Relaxed structures: Zr3CoPtNiAl3

One point defect at a time was put into Zr3CoPtNiAl3: Zr-on-Al antisite; Al-on-Zr antisite; O interstitial. The perfect cell has 27 atoms. Its lattice was held, and the atoms relaxed.

Zr3CoPtNiAl3 (P3), relaxed in r2SCAN:
{"group": "P3", "cell": {"a": 7.058, "c": 3.411}, "sites": [["Al", "3d", 0.4208, 0.0846, 0.5], ["Co", "1a", 0, 0, 0.4999], ["Ni", "1c", "2/3", "1/3", 0.9998], ["Pt", "1b", "1/3", "2/3", 0.5], ["Zr", "3d", 0.0636, 0.7495, 0.0001]]}

Zr3CoPtNiAl3 (P3), relaxed in PBEsol:
{"group": "P3", "cell": {"a": 7.02, "c": 3.389}, "sites": [["Al", "3d", 0.0825, 0.4188, 0.5], ["Co", "1a", 0, 0, 0.5001], ["Ni", "1b", "1/3", "2/3", 0.0002], ["Pt", "1c", "2/3", "1/3", 0.5], ["Zr", "3d", 0.3137, 0.2515, 0.9999]]}

Zr3CoPtNiAl3 (P3), relaxed in r2SCAN+rVV10:
{"group": "P3", "cell": {"a": 7.042, "c": 3.403}, "sites": [["Al", "3d", 0.4205, 0.0844, 0.5], ["Co", "1a", 0, 0, 0.5], ["Ni", "1c", "2/3", "1/3", 0.9998], ["Pt", "1b", "1/3", "2/3", 0.5], ["Zr", "3d", 0.0635, 0.7492, 0.0001]]}

A neutral Zr-on-Al antisite in Zr3CoPtNiAl3 (P3), 27-atom cell, relaxed in r2SCAN:
27
Lattice="-3.5291 6.1126 3.4115 -3.5291 -6.1126 3.4115 7.0582 0 3.4115" pbc="T T T"
Co -0.013 0.037 1.642
Al -1.704 -2.03 1.673
Zr -2.282 -4.549 3.377
Zr 0.715 -1.814 3.415
Zr -1.808 0.397 3.397
Zr 4.933 0.447 3.44
Zr 1.417 1.537 3.434
Ni 0.096 4.003 3.428
Ni 3.473 -1.93 3.525
Zr -2.855 4.191 3.453
Pt -0.029 -4.083 4.903
Al 2.545 -3.606 5.042
Al -1.784 -2.081 5.017
Zr -4.356 -0.545 5.014
Al -0.84 5.61 5.022
Al -4.409 -3.535 5.114
Pt -3.488 2.052 5.142
Co 0.028 -0.01 5.204
Al -0.893 2.617 5.184
Al 1.729 4.083 5.247
Al 2.605 -0.45 5.274
Pt 3.523 2.015 5.336
Ni 3.532 -2.146 6.654
Zr 0.546 -2.12 6.798
Zr -1.93 0.304 6.832
Zr 1.235 1.647 6.839
Co 0.016 -0.043 8.525

A neutral Zr-on-Al antisite in Zr3CoPtNiAl3 (P3), 27-atom cell, relaxed in PBEsol:
27
Lattice="-3.5099 6.0793 3.3891 -3.5099 -6.0793 3.3891 7.0198 0 3.3891" pbc="T T T"
Co -0.013 0.04 1.642
Al -0.885 2.555 1.722
Zr -2.285 -4.516 3.357
Zr 0.712 -1.801 3.379
Zr -1.817 0.363 3.378
Zr 4.907 0.455 3.409
Zr 1.418 1.533 3.416
Ni 0.106 3.981 3.433
Zr -2.828 4.187 3.428
Ni 3.447 -1.913 3.455
Pt -0.026 -4.056 4.853
Al 2.533 -3.577 4.996
Al -1.759 -2.074 5.002
Al 5.314 -2.021 5.031
Zr -4.327 -0.537 5
Al -0.849 5.61 4.979
Pt -3.484 2.051 5.107
Al -0.904 2.57 5.135
Al 2.596 -0.455 5.233
Co 0.033 -0.014 5.153
Al 1.756 4.058 5.215
Pt 3.506 2 5.321
Ni 3.511 -2.138 6.635
Zr 0.569 -2.111 6.759
Zr -1.911 0.287 6.788
Zr 1.219 1.626 6.786
Co -0.01 -0.024 8.477

A neutral Zr-on-Al antisite in Zr3CoPtNiAl3 (P3), 27-atom cell, relaxed in r2SCAN+rVV10:
27
Lattice="-3.521 6.0986 3.4028 -3.521 -6.0986 3.4028 7.042 0 3.4028" pbc="T T T"
Co -0.01 0.039 1.637
Al -1.693 -2.023 1.669
Zr -2.278 -4.541 3.367
Zr 0.716 -1.809 3.408
Zr -1.804 0.396 3.39
Zr 4.919 0.447 3.433
Zr 1.416 1.536 3.424
Ni 0.097 3.994 3.417
Zr -2.842 4.182 3.442
Ni 3.466 -1.926 3.525
Pt -0.031 -4.074 4.887
Al 2.534 -3.603 5.029
Al -1.779 -2.077 5
Zr -4.346 -0.543 4.995
Al -0.838 5.597 5.011
Al -4.4 -3.527 5.098
Pt -3.481 2.049 5.129
Co 0.028 -0.01 5.193
Al -0.89 2.611 5.173
Al 1.725 4.074 5.237
Al 2.596 -0.445 5.263
Pt 3.514 2.01 5.327
Ni 3.525 -2.143 6.628
Zr 0.543 -2.115 6.783
Zr -1.929 0.298 6.813
Zr 1.23 1.645 6.826
Co 0.01 -0.042 8.503

A neutral Al-on-Zr antisite in Zr3CoPtNiAl3 (P3), 27-atom cell, relaxed in r2SCAN:
27
Lattice="-3.5291 6.1126 3.4115 -3.5291 -6.1126 3.4115 7.0582 0 3.4115" pbc="T T T"
Al 2.684 -0.552 1.817
Co -0.001 0.012 1.814
Al -1.657 -2.037 1.859
Zr -2.245 -4.676 3.407
Al 0.75 -1.899 3.443
Zr 5.105 0.365 3.435
Zr -2.026 0.498 3.415
Zr 1.302 1.597 3.383
Ni -0.018 4.056 3.427
Zr -2.866 4.153 3.467
Ni 3.615 -2.049 3.593
Al -1.826 -2.057 4.93
Pt -0.015 -4.044 5.006
Al -4.422 -3.48 5.038
Al 2.601 -0.439 5.037
Co -0.015 0.015 5.032
Pt 3.535 2.081 5.039
Al 2.581 -3.625 5.061
Al -4.386 -0.576 5.074
Al 1.721 4.044 5.175
Pt -3.495 2.077 5.3
Al -0.864 2.596 5.253
Ni 3.454 -2.018 6.637
Zr 0.611 -1.914 6.711
Zr -1.991 0.283 6.814
Zr 1.401 1.531 6.857
Co -0.003 -0.053 8.494

A neutral Al-on-Zr antisite in Zr3CoPtNiAl3 (P3), 27-atom cell, relaxed in PBEsol:
27
Lattice="-3.5099 6.0793 3.3891 -3.5099 -6.0793 3.3891 7.0198 0 3.3891" pbc="T T T"
Al -1.665 -2.027 1.83
Al 2.663 -0.525 1.782
Co -0.009 0.009 1.793
Zr -2.246 -4.63 3.391
Al 0.748 -1.886 3.416
Zr 5.078 0.357 3.403
Zr -2.031 0.482 3.394
Zr 1.287 1.581 3.359
Ni -0.015 4.028 3.413
Zr -2.853 4.124 3.45
Ni 3.588 -2.039 3.527
Al -1.8 -2.045 4.92
Pt -0.012 -4.023 4.979
Al 2.576 -3.602 5.031
Al -4.414 -3.478 5.018
Al 2.597 -0.436 5
Co -0.014 0.013 4.993
Pt 3.515 2.063 4.988
Al -4.372 -0.549 5.07
Al 1.741 4.018 5.128
Al -0.866 2.554 5.205
Pt -3.48 2.066 5.282
Ni 3.434 -1.998 6.626
Zr 0.622 -1.89 6.67
Zr -1.965 0.281 6.774
Zr 1.4 1.524 6.809
Co 0.002 -0.05 8.45

A neutral Al-on-Zr antisite in Zr3CoPtNiAl3 (P3), 27-atom cell, relaxed in r2SCAN+rVV10:
27
Lattice="-3.521 6.0986 3.4028 -3.521 -6.0986 3.4028 7.042 0 3.4028" pbc="T T T"
Al 2.675 -0.55 1.815
Co -0.001 0.011 1.811
Al -1.649 -2.031 1.857
Zr -2.241 -4.665 3.398
Al 0.75 -1.894 3.436
Zr 5.094 0.362 3.425
Zr -2.026 0.5 3.406
Zr 1.295 1.597 3.374
Ni -0.019 4.045 3.42
Zr -2.858 4.139 3.458
Ni 3.61 -2.045 3.586
Al -1.822 -2.051 4.916
Pt -0.016 -4.037 4.996
Al 2.575 -3.62 5.047
Al -4.414 -3.472 5.022
Al 2.594 -0.435 5.021
Co -0.016 0.016 5.018
Pt 3.527 2.077 5.018
Al -4.377 -0.575 5.061
Al -0.862 2.589 5.244
Al 1.719 4.034 5.161
Pt -3.486 2.072 5.294
Ni 3.445 -2.011 6.616
Zr 0.611 -1.908 6.691
Zr -1.988 0.279 6.798
Zr 1.402 1.53 6.841
Co -0.001 -0.054 8.471

A neutral O interstitial in Zr3CoPtNiAl3 (P3), 27-atom cell, relaxed in r2SCAN:
28
Lattice="-3.5291 6.1126 3.4115 -3.5291 -6.1126 3.4115 7.0582 0 3.4115" pbc="T T T"
Al -1.699 -1.963 1.655
Co -0.025 0.13 1.667
Al 2.491 -0.413 1.876
Zr -1.985 0.509 3.346
Zr -2.133 -4.461 3.399
Zr 4.993 0.372 3.378
Zr 1.232 1.682 3.422
Zr -2.821 4.306 3.408
Zr 0.621 -1.907 3.457
Ni 3.4 -2.096 3.672
O 0.733 5.449 4.925
Al -4.412 -3.383 4.994
Al -4.351 -0.431 5.048
Pt -3.52 2.127 5.027
Al -1.87 -1.905 5.067
Al 2.585 -0.317 5.066
Co -0.048 0.116 5.082
Pt 3.563 2.139 5.071
Al -0.905 2.705 5.149
Pt -0.085 -3.88 5.278
Al 2.546 -3.57 5.262
Al 1.779 3.996 5.259
Ni 3.533 -1.895 6.634
Ni -3.576 -1.945 6.804
Zr 0.622 -1.724 6.815
Zr -2.035 0.553 6.795
Zr 1.25 1.605 6.861
Co 0.116 0.125 8.63

A neutral O interstitial in Zr3CoPtNiAl3 (P3), 27-atom cell, relaxed in PBEsol:
28
Lattice="-3.5099 6.0793 3.3891 -3.5099 -6.0793 3.3891 7.0198 0 3.3891" pbc="T T T"
Al -1.68 -1.958 1.638
Co -0.024 0.126 1.648
Al 2.467 -0.407 1.868
Zr -1.963 0.486 3.318
Zr -2.103 -4.425 3.378
Zr 0.616 -1.917 3.439
Zr 4.962 0.353 3.355
Zr 1.209 1.663 3.404
Zr -2.797 4.296 3.378
Ni 3.374 -2.084 3.642
Al -4.394 -3.382 4.963
Al -4.329 -0.408 5.006
Al 2.567 -0.313 5.043
Pt -3.5 2.118 4.951
Pt 3.546 2.123 5.044
Al -1.841 -1.894 5.053
Co -0.053 0.113 5.059
Al -0.91 2.691 5.098
Al 2.528 -3.555 5.242
Al 1.777 3.96 5.216
Pt -0.088 -3.865 5.28
Ni 3.528 -1.888 6.602
Zr -2.039 0.573 6.747
Ni -3.562 -1.92 6.754
Zr 0.627 -1.706 6.777
Zr 1.222 1.602 6.811
O -2.765 -0.645 8.279
Co 0.116 0.132 8.571

A neutral O interstitial in Zr3CoPtNiAl3 (P3), 27-atom cell, relaxed in r2SCAN+rVV10:
28
Lattice="-3.521 6.0986 3.4028 -3.521 -6.0986 3.4028 7.042 0 3.4028" pbc="T T T"
Al -1.693 -1.959 1.647
Co -0.024 0.13 1.662
Al 2.483 -0.411 1.877
Zr -1.979 0.505 3.335
Zr -2.122 -4.449 3.39
Zr 0.619 -1.908 3.448
Zr 4.98 0.369 3.371
Zr 1.228 1.679 3.415
Zr -2.81 4.298 3.398
Ni 3.39 -2.092 3.665
O 0.729 5.433 4.908
Al -4.401 -3.375 4.98
Al -4.34 -0.428 5.032
Pt -3.512 2.122 5.003
Al -1.863 -1.9 5.057
Al 2.578 -0.316 5.054
Co -0.05 0.115 5.068
Pt 3.555 2.134 5.061
Al -0.904 2.7 5.133
Al 1.778 3.987 5.248
Pt -0.085 -3.874 5.272
Al 2.539 -3.564 5.254
Ni 3.528 -1.89 6.615
Ni -3.566 -1.934 6.79
Zr 0.62 -1.72 6.799
Zr -2.034 0.558 6.778
Zr 1.243 1.602 6.842
Co 0.113 0.124 8.609
